Relaxed structures: Pb3SSe2

Films of Pb3SSe2 with (010) faces were cut to different thicknesses. Each has the bulk's composition, and bare surfaces. Indices refer to the conventional cell of the ordered crystal (P21/m). On the cubic axes of the simpler crystal in which S and Se aren't told apart, (010) is of the type {110}. The in-plane lattice was held at the bulk's, and all atoms relaxed.

The (010) surface of Pb3SSe2 (P21/m), 4.3 Å film, relaxed in HSE06 (VASP):
12
Lattice="10.5805 -0.0181 0 -0.0134 7.4862 0 0 0 15.132" pbc="T T F"
Pb 8.816 3.089 6.51
Pb 1.819 0.693 6.643
Pb 5.209 5.538 6.553
Se 7.011 0.598 6.699
Se 0.039 5.614 6.733
S 3.52 3.13 7
S 7.047 4.338 8.132
Se 10.528 1.854 8.399
Se 3.557 6.87 8.433
Pb 8.748 6.775 8.489
Pb 5.358 1.93 8.579
Pb 1.751 4.379 8.622

The (010) surface of Pb3SSe2 (P21/m), 4.3 Å film, relaxed in PBEsol (GPAW):
12
Lattice="10.4416 -0.0001 0 -0.0006 7.3791 0 0 0 15.132" pbc="T T F"
Pb 8.716 3.054 6.494
Pb 5.139 5.473 6.539
Pb 1.799 0.692 6.64
Se 6.916 0.598 6.688
Se 0.054 5.534 6.722
S 3.478 3.093 7.009
S 6.963 4.286 8.123
Se 10.387 1.845 8.41
Se 3.525 6.781 8.444
Pb 8.642 6.687 8.493
Pb 5.302 1.906 8.593
Pb 1.725 4.325 8.638

The (010) surface of Pb3SSe2 (P21/m), 4.3 Å film, relaxed in r2SCAN (VASP):
12
Lattice="10.5826 -0.0002 0 -0.0007 7.4813 0 0 0 15.132" pbc="T T F"
Pb 8.827 3.1 6.481
Pb 5.215 5.543 6.527
Pb 1.825 0.701 6.621
Se 7.011 0.609 6.709
Se 0.05 5.609 6.746
S 3.526 3.136 7.016
S 7.056 4.346 8.116
Se 10.532 1.872 8.386
Se 3.571 6.872 8.423
Pb 8.757 6.781 8.511
Pb 5.367 1.938 8.605
Pb 1.755 4.381 8.651

The (010) surface of Pb3SSe2 (P21/m), 6.4 Å film, relaxed in HSE06 (VASP):
18
Lattice="10.5805 -0.0181 0 -0.0134 7.4862 0 0 0 17.2641" pbc="T T F"
Se 7.165 0.79 6.525
Se 0.127 5.797 6.526
Pb 1.643 0.449 6.581
Pb 8.62 2.968 6.623
Pb 5.174 5.32 6.61
S 3.671 3.324 6.678
Pb 5.276 1.895 8.632
Se 10.567 1.879 8.632
Pb 1.803 4.36 8.632
S 7.035 4.358 8.632
Pb 8.775 6.826 8.632
Se 3.57 6.87 8.632
Pb 8.62 2.968 10.641
S 3.671 3.324 10.586
Pb 1.643 0.449 10.683
Se 7.165 0.79 10.739
Pb 5.174 5.32 10.654
Se 0.127 5.797 10.738

The (010) surface of Pb3SSe2 (P21/m), 6.4 Å film, relaxed in PBEsol (GPAW):
18
Lattice="10.4416 -0.0001 0 -0.0006 7.3791 0 0 0 17.2641" pbc="T T F"
Se 7.061 0.769 6.548
Pb 1.642 0.474 6.605
Pb 8.517 2.97 6.634
Pb 5.135 5.269 6.618
Se 0.127 5.697 6.551
S 3.614 3.259 6.696
Pb 5.206 1.866 8.632
Se 10.423 1.877 8.632
Pb 1.776 4.29 8.632
S 6.95 4.316 8.632
Pb 8.662 6.729 8.632
Se 3.541 6.775 8.632
Pb 8.517 2.97 10.63
S 3.614 3.259 10.568
Pb 5.135 5.269 10.646
Pb 1.642 0.474 10.659
Se 7.061 0.769 10.716
Se 0.127 5.697 10.714

The (010) surface of Pb3SSe2 (P21/m), 6.4 Å film, relaxed in r2SCAN (VASP):
18
Lattice="10.5826 -0.0002 0 -0.0007 7.4813 0 0 0 17.2641" pbc="T T F"
Se 7.167 0.796 6.52
Se 0.141 5.791 6.52
Pb 1.648 0.461 6.57
Pb 8.626 2.988 6.61
Pb 5.186 5.328 6.595
S 3.676 3.321 6.673
Pb 5.276 1.894 8.632
Se 10.572 1.903 8.632
Pb 1.804 4.353 8.632
S 7.045 4.375 8.632
Pb 8.783 6.826 8.632
Se 3.584 6.876 8.632
S 3.676 3.321 10.591
Pb 1.648 0.461 10.694
Se 7.167 0.796 10.744
Pb 8.626 2.988 10.655
Pb 5.186 5.328 10.669
Se 0.141 5.791 10.744

The (010) surface of Pb3SSe2 (P21/m), 8.5 Å film, relaxed in HSE06 (VASP):
24
Lattice="10.5805 -0.0181 0 -0.0134 7.4862 0 0 0 19.3961" pbc="T T F"
Pb 8.751 3.071 6.43
Pb 5.214 5.459 6.446
Pb 1.761 0.626 6.453
Se 7.057 0.707 6.533
Se 0.103 5.697 6.524
S 3.601 3.22 6.749
S 7.102 4.423 8.129
Se 0.023 1.934 8.285
Se 3.584 6.954 8.282
Pb 5.33 1.934 8.436
Pb 1.78 4.395 8.433
Pb 8.775 6.811 8.35
Pb 1.792 0.657 11.046
Pb 8.787 3.073 10.963
Pb 5.237 5.534 10.96
Se 6.983 0.514 11.114
Se 10.544 5.534 11.111
S 3.465 3.045 11.267
S 6.966 4.248 12.647
Se 10.464 1.772 12.872
Pb 5.353 2.01 12.95
Se 3.51 6.761 12.863
Pb 8.806 6.842 12.943
Pb 1.816 4.397 12.966

The (010) surface of Pb3SSe2 (P21/m), 8.5 Å film, relaxed in PBEsol (GPAW):
24
Lattice="10.4416 -0.0001 0 -0.0006 7.3791 0 0 0 19.3961" pbc="T T F"
Pb 1.782 0.677 6.531
Pb 8.652 3.087 6.542
Se 6.915 0.625 6.572
Pb 5.204 5.436 6.553
Se 0.06 5.544 6.562
S 3.495 3.093 6.759
S 6.967 4.309 8.298
Se 10.425 1.841 8.387
Pb 8.673 6.716 8.415
Se 3.505 6.795 8.391
Pb 5.238 1.902 8.488
Pb 1.757 4.306 8.481
Pb 8.684 3.073 10.915
Pb 5.203 5.477 10.908
Se 6.936 0.584 11.005
Pb 1.768 0.663 10.982
Se 0.016 5.538 11.009
S 3.474 3.07 11.098
S 6.946 4.286 12.637
Se 10.381 1.835 12.835
Pb 5.237 1.943 12.844
Se 3.526 6.754 12.824
Pb 1.789 4.292 12.854
Pb 8.659 6.702 12.865

The (010) surface of Pb3SSe2 (P21/m), 8.5 Å film, relaxed in r2SCAN (VASP):
24
Lattice="10.5826 -0.0002 0 -0.0007 7.4813 0 0 0 19.3961" pbc="T T F"
Pb 1.759 0.625 6.428
Pb 8.749 3.081 6.412
Pb 5.223 5.459 6.43
Se 0.113 5.687 6.539
Se 7.054 0.714 6.552
S 3.604 3.216 6.76
S 7.108 4.431 8.136
Se 0.025 1.933 8.274
Se 3.596 6.956 8.273
Pb 8.789 6.817 8.377
Pb 5.329 1.943 8.468
Pb 1.791 4.39 8.461
Pb 8.791 3.091 10.935
Pb 5.253 5.538 10.928
Pb 1.793 0.664 11.019
Se 6.986 0.525 11.123
Se 10.557 5.548 11.122
S 3.474 3.051 11.26
S 6.978 4.265 12.636
Se 3.528 6.767 12.844
Se 10.469 1.795 12.857
Pb 5.359 2.022 12.966
Pb 1.833 4.4 12.984
Pb 8.823 6.856 12.968
